Eu4MgSi2N6 (Fddd)

The starting structure is that of Ba4MgSi2N6 (Fddd), with Ba replaced by Eu.

VASP relaxed the atoms and the lattice in PBE+U, with PBE PAW potentials (N, Mg, Si, Eu), a 520 eV cutoff, Gaussian smearing of 0.05 eV, U = 6 eV on Eu f and 4×4×4 k-points along the computed cell's own vectors. The spins are collinear and spin–orbit coupling is left out, so no moment has an orbital part. An atom's moment is the part within a sphere round it, so the atoms' moments needn't add up to the cell's. In a test, a search of spin orders like the one below ended with antiparallel spins for three in four known antiferromagnets, and with parallel ones for seven in eight ferromagnets.

Computing times, on virtual CPUs of a shared Intel Xeon server
Method | k-points | Work | Runs | Total CPU time
PBE+U (VASP) | 4×4×4 | 1 cell of 26 atoms, relaxed | 9 | 45 h
A total includes any relaxation, mostly from another method's geometry, and further runs for band edges, spin states, other properties or references, whose cells and meshes can differ.

The PBE+U formation energy is against the pure elements, each relaxed by the same method. It includes the fitted corrections of Wang et al. (2021) that the Materials Project uses: −0.361 eV for each N. In a test on known compounds, such values lay typically 0.05 eV per atom from measured enthalpies, and over 0.18 in one case of ten. It doesn't show whether the crystal is stable against other compounds.

Property | Method and value
Net spin moment of the 26-atom cell | PBE+U gives 56.00 μB
Formation energy | PBE+U gives −1.210 eV/atom
Volume | PBE+U gives 15.48 Å³ per atom

In PBE+U the state given has parallel spins, and a gap at the computed k-points. Its spins started with sizes of 7 μB on Eu. The crystal was first relaxed from a start with parallel spins, and two other patterns of signs were then tried at that geometry. The first state is the one given. The nearest other had antiparallel spins that cancel, and lay 10 meV per atom of Eu above it. An order that wasn't tried may lie lower. The relaxation kept the symmetry of the atoms and their starting spins. Any distortions of under 0.02 Å were then averaged out.

The crystal is orthorhombic, Fddd (No. 70, origin choice 1), with a = 7.759 Å, b = 10.502 Å, c = 19.762 Å. These and the sites are of the conventional cell, and the computed one has 26 atoms.

Element | Site | Position | Spin moment in PBE+U (μB)
N | 32h | 0.2880, 0.0035, 0.0715 | −0.06
N | 16f | 0, 0.1272, 0 | −0.04
Mg | 8b | 0, 0, 1/2 | 0.00
Si | 16e | 0.1575, 0, 0 | −0.01
Eu | 16g | 0, 0, 0.1513 | 6.74
Eu | 16g | 0, 0, 0.3343 | 6.72